Relaxed structures: As2Se3

Sheets with different numbers of (100) layers were taken from layered As2Se3, stacked as in the bulk. Each sheet stands free in vacuum, and its atoms and in-plane lattice relaxed.

A sheet of As2Se3 (C2/m), 3 layers, relaxed in PBE+D3(BJ):
30
Lattice="9.3133 0 0 0 3.7394 0 0 0 31.9642" pbc="T T F"
Se 6.697 0 6.468
As 5.392 1.87 7.599
Se 0.544 1.87 7.708
As 8.342 0 8.703
Se 3.474 0 8.987
Se 6.565 1.87 9.745
As 1.732 1.87 10.032
Se 0.2 0 11.018
As 4.695 0 11.115
Se 3.365 1.87 12.253
Se 7.377 1.87 13.087
As 6.04 0 14.21
Se 1.213 0 14.33
As 9.004 1.87 15.324
Se 4.176 1.87 15.606
Se 7.234 0 16.358
As 2.406 0 16.64
Se 0.884 1.87 17.634
As 5.37 1.87 17.754
Se 4.033 0 18.877
Se 8.045 0 19.711
As 6.715 1.87 20.849
Se 1.896 1.87 20.947
As 0.364 0 21.933
Se 4.845 0 22.219
Se 7.936 1.87 22.977
As 3.068 1.87 23.261
Se 1.553 0 24.256
As 6.018 0 24.366
Se 4.713 1.87 25.496

A sheet of As2Se3 (C2/m), 4 layers, relaxed in PBE+D3(BJ):
40
Lattice="9.31 0 0 0 3.74 0 0 0 38.5496" pbc="T T F"
Se 6.703 0 6.471
As 5.396 1.87 7.599
Se 0.549 1.87 7.712
As 8.345 0 8.708
Se 3.475 0 8.991
Se 6.565 1.87 9.749
As 1.738 1.87 10.039
Se 0.204 0 11.024
As 4.701 0 11.117
Se 3.37 1.87 12.255
Se 7.375 1.87 13.084
As 6.039 0 14.206
Se 1.215 0 14.322
As 9.005 1.87 15.316
Se 4.183 1.87 15.595
Se 7.233 0 16.357
As 2.416 0 16.633
Se 0.893 1.87 17.627
As 5.38 1.87 17.744
Se 4.04 0 18.865
Se 8.065 0 19.684
As 6.725 1.87 20.805
Se 1.902 1.87 20.922
As 0.379 0 21.916
Se 4.872 0 22.193
Se 7.922 1.87 22.955
As 3.1 1.87 23.233
Se 1.58 0 24.228
As 6.066 0 24.344
Se 4.73 1.87 25.466
Se 8.734 1.87 26.295
As 7.403 0 27.433
Se 2.59 0 27.526
As 1.056 1.87 28.511
Se 5.54 1.87 28.8
Se 8.63 0 29.559
As 3.76 0 29.841
Se 2.246 1.87 30.837
As 6.709 1.87 30.95
Se 5.401 0 32.079
